Relaxed structures from a DFT study of Zn on Si's site in SiO2 (P3221)

They can include metastable forms and reference structures, such as a clean host or a free molecule. Learned potentials proposed many of the starting structures, and made any amorphous part.

A periodic cell (O108Si53Zn, charge -2), relaxed in r2SCAN:
162
Lattice="7.3794 -4.2605 -10.8317 0 8.521 -10.8317 7.3794 4.2605 10.8317" pbc="T T T"
O 8.41 5.728 -17.538
O 5.735 3.593 -16.903
Si 6.294 2.207 -16.303
O 7.737 2.417 -15.637
O 7.705 6.143 -14.982
Si 8.746 1.969 -14.462
Si 11.083 6.284 -14.511
Si 6.232 6.314 -14.394
O 8.173 0.611 -13.791
O 5.707 4.928 -13.756
O 10.603 4.93 -13.784
O 8.752 3.115 -13.308
O 11.184 7.414 -13.336
O 6.234 7.439 -13.229
Si 9.671 4.268 -12.659
Si 7.232 0 -12.637
Si 4.775 4.278 -12.61
O 6.282 1.133 -11.981
O 8.722 5.389 -11.985
O 3.805 5.367 -11.937
O 8.171 -0.612 -11.482
O 5.727 3.647 -11.465
O 10.605 3.641 -11.49
O 3.223 7.85 -11.489
O 8.148 7.907 -11.462
O 13.088 7.852 -11.519
Si 6.231 2.26 -10.823
Si 3.704 6.497 -10.762
Si 8.661 6.514 -10.83
O 7.699 2.476 -10.194
O 5.189 6.728 -10.164
O 10.121 6.759 -10.187
O 10.156 1.761 -9.676
O 7.659 6.005 -9.672
O 12.594 5.999 -9.711
O 7.738 -2.419 -9.637
O 5.224 1.801 -9.647
O 2.714 5.961 -9.618
Si 6.295 -2.209 -8.971
Si 3.773 2.046 -8.986
Si 8.7 1.989 -9.023
Si 1.213 6.146 -8.992
Si 6.205 6.254 -9.01
Si 11.158 6.271 -9.045
O 3.275 8.985 -8.696
O 10.642 4.892 -8.387
O 8.2 9.145 -8.383
O 13.115 9.187 -8.37
O 8.184 0.628 -8.341
O 5.709 4.878 -8.334
O 8.762 3.135 -7.884
O 6.335 7.379 -7.865
O 11.256 7.403 -7.899
O 6.272 -1.058 -7.832
O 3.822 3.16 -7.82
O 1.032 7.053 -7.736
Si 7.208 0.078 -7.163
Si 4.723 4.339 -7.164
Si 9.711 4.259 -7.231
Zn 2.13 8.523 -7.227
Si 7.257 8.521 -7.221
Si 12.208 8.521 -7.221
O 6.244 1.282 -6.654
O 11.203 1.1 -6.621
O 13.653 5.317 -6.611
O 8.789 5.401 -6.571
O 3.803 5.508 -6.581
O 6.335 9.663 -6.577
O 11.257 9.639 -6.541
O 3.261 -0.632 -6.053
O 0.803 3.631 -6.099
O 10.646 3.61 -6.087
O 8.2 7.897 -6.057
O 5.638 3.72 -5.973
O 8.05 -0.382 -5.866
O 3.272 8.057 -5.753
Si 11.152 2.214 -5.455
Si 3.778 -2.011 -5.395
Si 8.591 -1.887 -5.45
Si 1.321 2.271 -5.418
Si 6.197 2.317 -5.412
Si 8.73 6.521 -5.407
Si 3.765 6.63 -5.375
O 10.092 -1.703 -4.823
O 2.777 2.499 -4.765
O 7.666 2.528 -4.77
O 12.604 2.458 -4.795
O 5.301 6.676 -4.805
O 10.198 6.759 -4.785
O 5.213 -1.737 -4.728
O 10.135 1.746 -4.288
O 12.659 6.001 -4.279
O 5.188 10.314 -4.278
O 10.121 10.282 -4.254
O 5.226 1.744 -4.247
O 2.846 5.942 -4.184
O 7.759 5.999 -4.227
Si 3.771 1.992 -3.593
Si 8.686 2.002 -3.629
Si 13.611 1.999 -3.618
Si 6.268 6.203 -3.632
Si 11.213 6.258 -3.626
Si 8.661 10.527 -3.611
O 3.226 0.618 -2.952
O 13.107 0.612 -2.977
O 5.757 4.821 -2.976
O 10.674 4.887 -2.965
O 8.147 9.134 -2.979
O 8.166 0.639 -2.947
O 8.802 3.129 -2.471
O 13.662 3.127 -2.461
O 6.318 7.312 -2.454
O 11.265 7.376 -2.46
O 8.722 11.652 -2.457
O 3.86 3.106 -2.426
Si 2.291 -0.009 -1.783
Si 7.218 0.035 -1.785
Si 12.155 -0.019 -1.832
Si 4.799 4.26 -1.805
Si 9.737 4.26 -1.805
Si 7.217 8.485 -1.823
O 6.319 1.209 -1.156
O 3.859 5.415 -1.183
O 6.234 9.601 -1.211
O 1.374 1.145 -1.134
O 11.265 1.143 -1.15
O 8.803 5.391 -1.139
O 8.165 7.88 -0.662
O 10.673 3.632 -0.645
O 5.758 3.7 -0.635
Si 1.367 2.291 0.019
Si 6.27 2.319 0.021
Si 11.213 2.261 0.016
Si 3.771 6.528 -0.017
Si 8.686 6.518 0.019
Si 6.233 10.728 -0.047
O 7.706 10.897 0.541
O 7.761 2.522 0.617
O 2.847 2.581 0.572
O 5.226 6.777 0.637
O 12.66 2.517 0.668
O 10.134 6.775 0.679
O 5.303 1.848 1.195
O 10.2 1.761 1.176
O 7.666 5.991 1.16
Si 3.767 1.893 1.762
Si 8.73 2 1.798
Si 6.197 6.203 1.802
O 8.051 8.901 2.256
O 5.639 4.8 2.363
O 10.646 4.91 2.478
O 3.803 3.013 2.97
O 8.789 3.121 2.961
O 6.244 7.238 3.044
Si 4.724 4.181 3.554
Si 9.712 4.261 3.622
Si 7.208 8.442 3.553
O 8.763 5.385 4.274
O 5.708 3.642 4.725
Si 6.205 2.266 5.4
O 7.659 2.515 6.063
O 7.7 6.044 6.586

A periodic cell (O108Si53Zn, atomic moments summing to 1.7 μB), relaxed in r2SCAN:
162
Lattice="7.3794 -4.2605 -10.8317 0 8.521 -10.8317 7.3794 4.2605 10.8317" pbc="T T T"
O 8.555 5.71 -17.467
O 5.73 3.612 -16.91
Si 6.257 2.218 -16.293
O 7.715 2.449 -15.646
O 7.693 6.13 -15.037
Si 8.693 1.97 -14.453
Si 11.126 6.284 -14.457
Si 6.213 6.301 -14.414
O 8.139 0.605 -13.802
O 5.716 4.899 -13.797
O 10.586 4.902 -13.83
O 8.745 3.114 -13.309
O 11.204 7.381 -13.269
O 6.253 7.409 -13.24
Si 9.668 4.266 -12.661
Si 7.197 0.001 -12.638
Si 4.773 4.267 -12.645
O 6.261 1.149 -11.999
O 3.823 5.403 -12.004
O 8.734 5.409 -12.01
O 8.137 -0.603 -11.474
O 5.701 3.657 -11.473
O 10.612 3.652 -11.499
O 8.159 7.917 -11.474
O 13.097 7.886 -11.477
O 3.203 7.881 -11.445
Si 11.135 2.271 -10.852
Si 8.693 -1.967 -10.822
Si 6.213 2.269 -10.834
Si 3.747 6.501 -10.817
Si 8.678 6.526 -10.843
O 7.679 2.499 -10.208
O 5.205 6.752 -10.18
O 10.14 6.761 -10.204
O 5.213 1.788 -9.659
O 10.136 1.766 -9.685
O 2.76 5.938 -9.658
O 7.677 6.023 -9.679
O 12.599 6.004 -9.684
O 7.717 -2.445 -9.627
Si 1.269 6.068 -9.059
Si 6.258 -2.214 -8.981
Si 3.757 2.018 -9.008
Si 8.679 2.008 -9.039
Si 6.222 6.259 -9.025
Si 11.145 6.266 -9.039
O 3.274 9.062 -8.601
O 8.155 0.637 -8.375
O 5.7 4.878 -8.374
O 10.622 4.888 -8.392
O 8.172 9.142 -8.39
O 13.11 9.174 -8.364
O 8.744 3.133 -7.881
O 6.307 7.377 -7.864
O 11.23 7.397 -7.889
O 6.301 -1.102 -7.804
O 3.812 3.143 -7.847
O 1.194 7.067 -7.794
Si 7.198 0.092 -7.19
Si 4.738 4.299 -7.212
Si 9.689 4.263 -7.232
Zn 2.132 8.531 -7.226
Si 7.24 8.522 -7.222
Si 12.171 8.523 -7.221
O 11.191 1.12 -6.596
O 6.231 1.257 -6.629
O 8.758 5.407 -6.585
O 13.681 5.368 -6.641
O 3.803 5.473 -6.612
O 11.23 9.65 -6.553
O 6.307 9.668 -6.58
O 0.773 3.626 -6.069
O 10.627 3.632 -6.079
O 8.171 7.903 -6.053
O 3.241 -0.623 -6.05
O 5.644 3.714 -6.005
O 8.1 -0.379 -5.922
O 3.278 7.983 -5.854
Si 3.765 -2.001 -5.403
Si 8.645 -1.803 -5.378
Si 11.136 2.245 -5.435
Si 1.299 2.256 -5.405
Si 6.19 2.318 -5.406
Si 3.775 6.516 -5.378
Si 8.707 6.521 -5.417
O 5.218 -1.738 -4.756
O 10.138 -1.675 -4.783
O 2.756 2.497 -4.759
O 7.657 2.537 -4.771
O 12.592 2.475 -4.784
O 5.262 6.703 -4.78
O 10.175 6.755 -4.794
O 10.121 1.763 -4.273
O 12.63 5.991 -4.287
O 5.204 10.293 -4.264
O 5.214 1.764 -4.242
O 2.792 5.957 -4.214
O 7.727 6.007 -4.238
O 10.139 10.284 -4.239
Si 3.756 1.992 -3.592
Si 8.668 2.013 -3.622
Si 13.591 1.993 -3.609
Si 6.259 6.218 -3.609
Si 11.178 6.247 -3.632
Si 8.677 10.519 -3.6
O 8.144 0.63 -2.975
O 13.081 0.605 -2.97
O 5.724 4.838 -2.977
O 10.64 4.876 -2.974
O 8.159 9.128 -2.967
O 3.233 0.61 -2.944
O 11.243 7.373 -2.473
O 3.832 3.107 -2.425
O 8.765 3.119 -2.446
O 13.639 3.114 -2.445
O 6.301 7.34 -2.448
O 8.732 11.638 -2.434
Si 2.287 -0.002 -1.783
Si 7.219 0.025 -1.796
Si 12.154 -0.004 -1.797
Si 4.771 4.262 -1.806
Si 9.706 4.262 -1.805
Si 7.219 8.499 -1.813
O 6.301 1.184 -1.16
O 3.832 5.416 -1.188
O 8.767 5.405 -1.162
O 6.256 9.637 -1.199
O 1.365 1.15 -1.134
O 11.245 1.15 -1.138
O 10.64 3.647 -0.637
O 5.725 3.687 -0.636
O 8.144 7.893 -0.634
Si 6.26 2.308 -0.001
Si 11.179 2.276 0.021
Si 8.668 6.511 0.013
Si 6.216 10.746 -0.025
O 7.729 2.518 0.627
O 2.793 2.571 0.599
O 5.214 6.759 0.63
O 7.695 10.92 0.602
O 12.632 2.531 0.675
O 10.121 6.761 0.664
O 5.263 1.828 1.17
O 10.177 1.769 1.185
O 7.656 5.985 1.161
Si 3.773 2.01 1.763
Si 8.708 2.002 1.807
Si 6.189 6.205 1.796
O 8.096 8.905 2.311
O 5.641 4.808 2.393
O 10.629 4.891 2.468
O 3.798 3.05 3.001
O 8.758 3.118 2.973
O 6.228 7.266 3.018
Si 4.735 4.223 3.6
Si 9.689 4.261 3.621
Si 7.196 8.433 3.578
O 8.744 5.392 4.269
O 5.697 3.644 4.762
Si 6.221 2.265 5.413
O 7.675 2.501 6.067
O 7.679 6.025 6.596

A periodic cell (O108Si53Zn, charge +2, atomic moments summing to 1.7 μB), relaxed in r2SCAN:
162
Lattice="7.3794 -4.2605 -10.8317 0 8.521 -10.8317 7.3794 4.2605 10.8317" pbc="T T T"
O 8.608 4.27 -18.699
O 5.659 3.649 -16.851
Si 6.192 2.25 -16.244
O 7.657 2.473 -15.62
O 7.612 6.358 -14.862
Si 8.63 1.965 -14.427
Si 6.069 6.322 -14.335
Si 11.08 6.327 -14.294
O 8.047 0.592 -13.816
O 10.452 4.942 -13.801
O 5.678 4.889 -13.75
O 8.669 3.092 -13.262
O 6.069 7.47 -13.169
O 11.305 7.274 -13.01
Si 7.115 -0.019 -12.652
Si 4.733 4.21 -12.609
Si 9.596 4.239 -12.621
O 6.187 1.122 -11.992
O 3.787 5.36 -11.982
O 8.657 5.347 -11.903
O 8.205 7.893 -11.597
O 8.065 -0.637 -11.503
O 10.605 3.647 -11.509
O 3.14 7.853 -11.502
O 5.671 3.628 -11.436
O 13.258 7.94 -11.425
Si 8.653 -1.99 -10.87
Si 3.759 6.523 -10.868
Si 6.201 2.231 -10.819
Si 8.684 6.537 -10.821
O 7.688 2.446 -10.235
O 5.222 6.791 -10.25
O 10.144 6.789 -10.204
O 10.161 1.762 -9.687
O 12.609 6.045 -9.67
O 7.727 -2.449 -9.618
O 5.238 1.762 -9.608
O 2.838 6.005 -9.611
O 7.675 6.203 -9.598
Si 8.697 1.999 -9.058
Si 1.347 6.05 -9.103
Si 3.758 2.02 -9.025
Si 6.176 6.321 -9.037
Si 11.146 6.293 -9.032
Si 6.279 -2.218 -8.943
O 3.401 9.06 -8.703
O 8.191 0.634 -8.353
O 10.624 4.912 -8.394
O 8.106 9.233 -8.363
O 5.67 4.976 -8.334
O 13.142 9.159 -8.331
O 3.78 3.201 -7.918
O 8.733 3.153 -7.923
O 11.21 7.429 -7.888
O 6.147 7.514 -7.891
O 6.4 -1.164 -7.717
O 1.306 7.288 -7.737
Si 9.674 4.274 -7.257
Si 7.227 0.104 -7.179
Si 4.682 4.336 -7.211
Si 7.223 8.553 -7.219
Si 12.145 8.551 -7.205
Zn 4.315 8.619 -7.147
O 11.174 1.112 -6.698
O 6.228 1.246 -6.638
O 8.74 5.41 -6.594
O 13.643 5.448 -6.642
O 3.732 5.472 -6.581
O 11.207 9.712 -6.597
O 6.125 9.592 -6.546
O 10.598 3.62 -6.099
O 8.123 7.89 -6.08
O 3.182 -0.583 -6.021
O 5.591 3.706 -6.025
O 8.154 -0.312 -5.899
O 0.662 3.655 -5.948
O 3.223 7.961 -5.83
Si 11.125 2.215 -5.522
Si 3.697 -1.98 -5.415
Si 6.107 2.311 -5.428
Si 8.682 6.513 -5.417
Si 1.242 2.276 -5.344
Si 3.697 6.532 -5.325
O 12.552 2.418 -4.815
O 5.231 6.686 -4.798
O 10.141 6.764 -4.787
O 5.13 -1.736 -4.713
O 2.693 2.548 -4.703
O 7.562 2.524 -4.726
Si 8.534 -0.944 -4.5
O 10.062 -1.36 -4.431
O 10.063 1.675 -4.402
O 5.14 1.719 -4.283
O 12.574 5.955 -4.269
O 5.059 10.329 -4.287
O 10.057 10.254 -4.289
O 2.733 5.945 -4.165
O 7.699 6.019 -4.241
Si 8.666 1.999 -3.708
Si 3.708 1.989 -3.579
Si 13.532 1.964 -3.607
Si 6.22 6.215 -3.625
Si 11.121 6.211 -3.621
Si 8.607 10.481 -3.635
O 8.164 0.351 -3.273
O 3.16 0.602 -2.966
O 12.998 0.577 -2.973
O 5.694 4.814 -3.039
O 10.551 4.823 -3.01
O 8.093 9.091 -3.012
O 13.547 3.094 -2.455
O 8.656 11.607 -2.477
O 8.824 2.92 -2.412
O 3.867 3.059 -2.381
O 6.254 7.317 -2.434
O 11.21 7.321 -2.446
Si 2.204 -0.025 -1.826
Si 7.187 -0.022 -1.836
Si 9.693 4.177 -1.801
Si 4.776 4.271 -1.831
Si 7.207 8.46 -1.817
Si 12.217 -0.01 -1.69
O 6.547 1.348 -1.36
O 1.266 1.101 -1.158
O 8.717 5.293 -1.167
O 3.838 5.415 -1.198
O 6.316 9.629 -1.143
O 11.29 1.116 -1.018
O 5.806 3.769 -0.687
O 8.192 7.85 -0.69
O 10.654 3.617 -0.636
Si 6.358 2.387 -0.106
Si 3.769 6.532 -0.033
Si 8.695 6.458 -0.038
Si 6.248 10.756 0.003
Si 11.197 2.285 0.093
O 2.779 2.541 0.475
O 7.789 2.569 0.6
O 10.165 6.704 0.581
O 5.232 6.793 0.601
O 7.724 10.938 0.681
O 12.635 2.583 0.761
O 5.303 1.806 0.955
O 7.699 6.034 1.157
O 10.188 1.803 1.265
Si 3.812 1.989 1.581
Si 8.709 2.078 1.832
Si 6.226 6.268 1.762
O 5.711 4.871 2.374
O 10.601 4.925 2.492
O 8.238 9.064 2.552
O 3.885 3.049 2.823
O 6.273 7.374 2.949
O 8.704 3.184 3
Si 4.745 4.234 3.492
Si 9.649 4.324 3.645
Si 7.174 8.491 3.664
O 8.711 5.465 4.284
O 5.648 3.628 4.697
Si 6.114 2.285 5.428
O 7.587 2.436 6.027
O 7.63 5.977 6.633

A periodic cell (O108Si53Zn, charge +1, atomic moments summing to 0.8 μB), relaxed in r2SCAN:
162
Lattice="7.3794 -4.2605 -10.8317 0 8.521 -10.8317 7.3794 4.2605 10.8317" pbc="T T T"
O 8.248 3.986 -18.706
O 5.68 3.632 -16.905
Si 6.222 2.232 -16.305
O 7.675 2.452 -15.65
O 7.625 6.372 -14.894
Si 8.652 1.943 -14.462
Si 6.087 6.322 -14.362
Si 11.111 6.344 -14.329
O 8.015 0.609 -13.822
O 5.717 4.874 -13.802
O 10.51 4.965 -13.793
O 8.728 3.09 -13.319
O 6.081 7.456 -13.184
O 11.284 7.324 -13.058
Si 4.766 4.21 -12.659
Si 9.628 4.243 -12.654
Si 7.109 -0.013 -12.648
O 3.822 5.367 -12.054
O 6.172 1.111 -11.966
O 8.665 5.342 -11.959
O 8.211 7.882 -11.61
O 8.087 -0.619 -11.522
O 5.698 3.637 -11.476
O 10.61 3.648 -11.517
O 3.196 7.833 -11.498
O 13.245 7.933 -11.444
Si 3.764 6.472 -10.874
Si 8.682 6.51 -10.85
Si 8.702 -1.936 -10.833
Si 6.201 2.252 -10.821
O 7.693 2.459 -10.252
O 5.214 6.741 -10.232
O 10.144 6.767 -10.236
O 10.158 1.768 -9.702
O 2.807 5.873 -9.698
O 12.61 6.044 -9.69
O 7.674 6.13 -9.656
O 7.77 -2.339 -9.567
O 5.236 1.836 -9.593
Si 8.699 2.018 -9.07
Si 1.325 5.99 -9.124
Si 11.151 6.302 -9.058
Si 3.755 2.076 -9
Si 6.203 6.317 -9.025
Si 6.292 -2.163 -8.948
O 3.259 9.117 -8.856
O 8.181 0.662 -8.357
O 10.637 4.927 -8.398
O 8.151 9.212 -8.392
O 5.706 4.953 -8.328
O 13.097 9.238 -8.348
O 8.738 3.172 -7.939
O 3.764 3.254 -7.886
O 6.24 7.477 -7.904
O 11.215 7.452 -7.93
O 1.437 7.02 -7.762
O 6.354 -1.097 -7.721
Si 9.674 4.299 -7.27
Si 7.212 0.147 -7.181
Si 4.685 4.395 -7.201
Si 7.21 8.578 -7.236
Si 12.145 8.565 -7.227
Zn 3.019 8.657 -7.17
O 11.181 1.133 -6.728
O 13.685 5.434 -6.705
O 6.234 1.31 -6.643
O 8.735 5.433 -6.619
O 3.771 5.588 -6.608
O 6.255 9.7 -6.576
O 11.192 9.684 -6.562
O 10.587 3.636 -6.107
O 8.141 7.929 -6.084
O 3.191 -0.588 -6.038
O 0.705 3.663 -6.01
O 5.548 3.747 -5.984
O 8.142 -0.284 -5.906
Si 11.118 2.227 -5.544
O 3.103 8.012 -5.538
Si 3.69 -1.98 -5.408
Si 1.248 2.286 -5.372
Si 6.09 2.35 -5.414
Si 8.681 6.548 -5.447
Si 3.701 6.559 -5.283
O 12.529 2.436 -4.808
O 5.227 6.716 -4.767
O 10.15 6.763 -4.818
O 5.135 -1.73 -4.726
O 2.697 2.537 -4.719
O 7.544 2.554 -4.705
O 10.068 -1.372 -4.48
Si 8.546 -0.926 -4.517
O 10.044 1.679 -4.435
O 5.132 1.716 -4.282
O 12.585 5.933 -4.34
O 7.709 6.025 -4.266
O 10.056 10.299 -4.261
O 5.091 10.355 -4.305
O 2.752 5.835 -4.173
Si 8.663 2.012 -3.711
Si 11.142 6.201 -3.671
Si 3.7 1.993 -3.577
Si 13.528 1.983 -3.617
Si 6.24 6.222 -3.63
Si 8.602 10.529 -3.606
O 8.171 0.357 -3.283
O 13.024 0.589 -2.981
O 5.718 4.815 -3.047
O 10.563 4.822 -3.039
O 8.096 9.12 -3.011
O 3.153 0.619 -2.942
O 13.539 3.103 -2.451
O 11.26 7.304 -2.493
O 8.839 2.933 -2.416
O 3.865 3.083 -2.401
O 6.289 7.303 -2.425
O 8.664 11.625 -2.42
Si 2.23 -0.019 -1.772
Si 7.191 -0.032 -1.843
Si 9.711 4.197 -1.815
Si 4.793 4.276 -1.841
Si 7.211 8.476 -1.824
Si 12.224 0.004 -1.709
O 6.548 1.338 -1.371
O 8.747 5.322 -1.175
O 3.865 5.423 -1.204
O 6.279 9.622 -1.17
O 1.319 1.112 -1.077
O 11.308 1.143 -1.041
O 10.674 3.64 -0.652
O 5.827 3.76 -0.706
O 8.197 7.869 -0.693
Si 6.374 2.378 -0.11
Si 3.776 6.537 -0.04
Si 8.695 6.479 -0.034
Si 6.255 10.75 -0.016
Si 11.227 2.31 0.075
O 2.832 2.677 0.462
O 7.817 2.552 0.572
O 10.153 6.732 0.606
O 5.23 6.797 0.612
O 7.73 10.897 0.63
O 12.675 2.62 0.715
O 5.319 1.815 0.956
O 7.685 6.023 1.14
O 10.227 1.827 1.251
Si 3.826 2.021 1.568
Si 8.732 2.059 1.814
Si 6.215 6.238 1.764
O 5.696 4.824 2.337
O 8.168 8.901 2.374
O 10.629 4.967 2.514
O 3.888 3.023 2.861
O 8.729 3.194 2.959
O 6.239 7.292 2.998
Si 4.752 4.225 3.501
Si 9.659 4.325 3.632
Si 7.184 8.451 3.594
O 8.706 5.449 4.279
O 5.653 3.684 4.729
Si 6.153 2.311 5.404
O 7.591 2.544 6.086
O 7.622 6.029 6.611

A periodic cell (O108Si53Zn, charge +3, atomic moments summing to 0.9 μB), relaxed in r2SCAN:
162
Lattice="7.3794 -4.2605 -10.8317 0 8.521 -10.8317 7.3794 4.2605 10.8317" pbc="T T T"
O 5.598 3.666 -16.824
Si 6.149 2.272 -16.229
O 7.626 2.512 -15.619
O 7.613 6.333 -14.901
Si 8.566 1.964 -14.425
Si 6.077 6.269 -14.362
Si 11.067 6.319 -14.305
O 7.987 0.587 -13.837
O 5.716 4.813 -13.804
O 10.432 4.922 -13.841
O 8.673 3.07 -13.252
O 6.081 7.386 -13.161
O 11.325 7.245 -13.018
Si 7.081 -0.031 -12.656
Si 4.76 4.188 -12.644
Si 9.596 4.231 -12.629
O 3.848 5.405 -12.081
O 6.17 1.116 -11.989
O 8.664 5.344 -11.912
O 8.219 7.888 -11.598
O 8.068 -0.634 -11.523
O 10.619 3.648 -11.526
O 3.162 7.879 -11.484
O 5.664 3.631 -11.43
O 13.251 7.96 -11.405
Si 8.587 -2.004 -10.883
Si 3.781 6.508 -10.919
Si 6.197 2.23 -10.818
Si 8.709 6.533 -10.827
O 7.688 2.448 -10.246
O 5.22 6.808 -10.236
O 10.169 6.772 -10.215
O 10.161 1.786 -9.67
O 2.848 5.929 -9.713
O 7.684 -2.436 -9.62
O 5.251 1.752 -9.599
O 12.639 6.071 -9.625
O 7.694 6.212 -9.6
Si 8.686 2.008 -9.056
Si 1.433 6.216 -9.05
Si 6.196 6.311 -9.055
Si 3.763 1.991 -9.03
Si 11.159 6.293 -9.02
Si 6.237 -2.218 -8.937
O 3.439 8.997 -8.654
O 8.177 0.637 -8.36
O 10.62 4.912 -8.387
O 8.154 9.207 -8.365
O 5.689 4.976 -8.339
O 1.931 8.768 -8.321
O 13.108 9.164 -8.317
O 0.911 5.036 -8.147
O 3.788 3.19 -7.936
O 8.711 3.16 -7.92
O 11.173 7.431 -7.876
O 1.785 7.527 -7.869
O 6.165 7.517 -7.883
O 6.366 -1.148 -7.726
Si 9.661 4.278 -7.255
Si 7.209 0.108 -7.187
Si 4.703 4.305 -7.236
Si 7.29 8.545 -7.215
Si 12.104 8.558 -7.197
Zn 4.53 8.517 -7.069
O 11.146 1.096 -6.67
O 6.214 1.253 -6.638
O 8.719 5.413 -6.589
O 3.752 5.459 -6.602
O 13.589 5.453 -6.604
O 6.157 9.589 -6.559
O 11.16 9.726 -6.606
O 10.571 3.613 -6.09
O 3.15 -0.577 -5.994
O 0.669 3.678 -5.953
O 5.587 3.708 -6.022
O 8.13 7.89 -6.043
O 8.146 -0.312 -5.911
O 3.228 7.908 -5.892
Si 11.1 2.216 -5.501
Si 3.677 -1.98 -5.409
Si 1.228 2.287 -5.364
Si 6.099 2.307 -5.421
Si 8.671 6.494 -5.394
Si 3.676 6.426 -5.31
O 12.53 2.413 -4.803
O 10.121 6.738 -4.758
O 5.12 -1.758 -4.714
O 2.687 2.542 -4.729
O 7.552 2.518 -4.72
O 5.162 6.706 -4.736
Si 8.52 -0.951 -4.515
O 10.054 -1.358 -4.439
O 10.046 1.665 -4.382
O 5.128 1.728 -4.273
O 10.054 10.243 -4.274
O 5.026 10.286 -4.333
O 2.666 5.915 -4.189
O 7.645 6.02 -4.242
O 12.567 5.952 -4.235
Si 8.643 1.98 -3.696
Si 13.521 1.95 -3.608
Si 3.683 1.984 -3.59
Si 6.2 6.235 -3.569
Si 11.106 6.185 -3.598
Si 8.611 10.467 -3.613
O 8.133 0.331 -3.279
O 13.014 0.545 -2.986
O 3.142 0.599 -2.968
O 5.677 4.831 -2.984
O 10.525 4.786 -3.021
O 8.085 9.076 -3.004
O 8.783 2.891 -2.39
O 3.817 3.068 -2.396
O 13.524 3.062 -2.433
O 11.202 7.29 -2.42
O 6.234 7.354 -2.403
O 8.663 11.583 -2.447
Si 7.178 -0.078 -1.843
Si 2.204 -0.033 -1.818
Si 9.67 4.152 -1.807
Si 4.735 4.252 -1.807
Si 7.219 8.478 -1.778
Si 12.225 -0.025 -1.696
O 6.496 1.279 -1.358
O 1.249 1.084 -1.155
O 8.696 5.274 -1.182
O 3.815 5.4 -1.168
O 11.278 1.109 -1.061
O 6.383 9.663 -1.07
O 8.207 7.827 -0.683
O 10.638 3.609 -0.643
O 5.713 3.682 -0.641
Si 6.326 2.308 -0.105
Si 8.7 6.43 -0.043
Si 3.77 6.542 -0.022
Si 11.192 2.271 0.06
Si 6.291 10.806 0.066
O 2.72 2.485 0.514
O 7.736 2.514 0.618
O 10.17 6.659 0.576
O 5.237 6.793 0.601
O 12.622 2.575 0.736
O 7.749 11.063 0.756
O 5.262 1.694 0.983
O 7.7 5.988 1.142
O 10.181 1.792 1.231
Si 3.812 2.057 1.57
Si 8.719 2.069 1.822
Si 6.247 6.299 1.76
O 5.694 4.921 2.407
O 10.616 4.907 2.511
O 3.901 3.03 2.845
O 6.362 7.458 2.881
O 8.701 3.179 2.985
Si 4.749 4.259 3.52
Si 9.638 4.321 3.651
Si 7.202 8.577 3.672
O 8.692 5.471 4.263
O 5.654 3.619 4.699
Si 6.121 2.287 5.442
O 7.582 2.432 6.051
O 7.618 5.995 6.619

A periodic cell (O48Si23Zn, charge +3, net moment 1 μB), relaxed in HSE06:
72
Lattice="-4.9196 -8.521 0 -9.8392 0 0 0 0 -10.8317" pbc="T T T"
Si -10.953 -1.992 -10.727
O -12.032 -5.964 -10.286
O -7.052 -6.094 -10.172
O -4.561 -1.746 -10.24
O -9.486 -1.665 -10.097
O -6.993 -2.579 -9.872
O -9.526 -6.799 -9.709
O -4.592 -6.647 -9.622
O -2.099 -2.362 -9.492
Si -10.973 -6.381 -9.196
Si -8.372 -2.277 -9.145
Si -6.045 -6.455 -8.981
Si -3.618 -2.202 -9.022
O -11.394 -7.954 -8.581
O -12.818 -8.262 -8.312
O -6.524 -7.827 -8.259
O -8.888 -3.486 -8.26
O -4.145 -3.525 -8.294
O -10.848 -5.33 -7.994
O -7.968 -0.983 -7.937
O -3.683 -0.966 -7.89
O -5.996 -5.333 -7.822
Si -9.957 -4.188 -7.258
Si -7.493 -8.474 -7.19
Si -5.126 -4.153 -7.181
Zn -5.327 -0.004 -7.057
O -10.928 -3.068 -6.652
O -8.636 -7.435 -6.555
O -6.129 -3.024 -6.607
O -9.105 -4.877 -6.081
O -1.789 -0.641 -5.998
O -4.224 -4.637 -5.92
O -6.688 -0.607 -5.916
Si -8.682 -6.239 -5.374
Si -1.214 -2.038 -5.422
Si -6.261 -2.081 -5.31
O -7.223 -6.123 -4.748
O -9.662 -1.762 -4.696
O -4.799 -1.822 -4.651
O -12.134 -5.661 -4.48
Si -3.828 -5.269 -4.528
O -2.292 -2.645 -4.374
O -9.772 -6.764 -4.328
O -7.253 -2.651 -4.214
O -4.737 -6.498 -4.071
Si -3.672 -2.348 -3.646
Si -6.266 -6.562 -3.529
Si -11.124 -6.477 -3.495
Si -8.687 -2.321 -3.54
O -4.193 -3.992 -3.281
O -11.724 -7.898 -3.056
O -6.668 -8.013 -2.988
O -9.251 -3.699 -2.943
O -6.289 -5.414 -2.372
O -3.501 -1.391 -2.379
O -8.529 -1.238 -2.364
O -10.917 -5.552 -2.198
Si -5.187 -4.37 -1.871
Si -2.62 -0.139 -1.784
Si -7.61 -0.037 -1.821
Si -10.006 -4.331 -1.672
O -5.816 -2.987 -1.404
O -8.467 -7.496 -1.166
O -13.475 -7.461 -1.119
O -10.906 -3.223 -0.926
O -4.176 -4.928 -0.78
O -6.553 -0.582 -0.716
O -8.943 -4.916 -0.612
O -1.638 -0.673 -0.634
Si -5.973 -1.964 -0.154
Si -8.476 -6.341 -0.036
Si -3.666 -6.275 -0.046
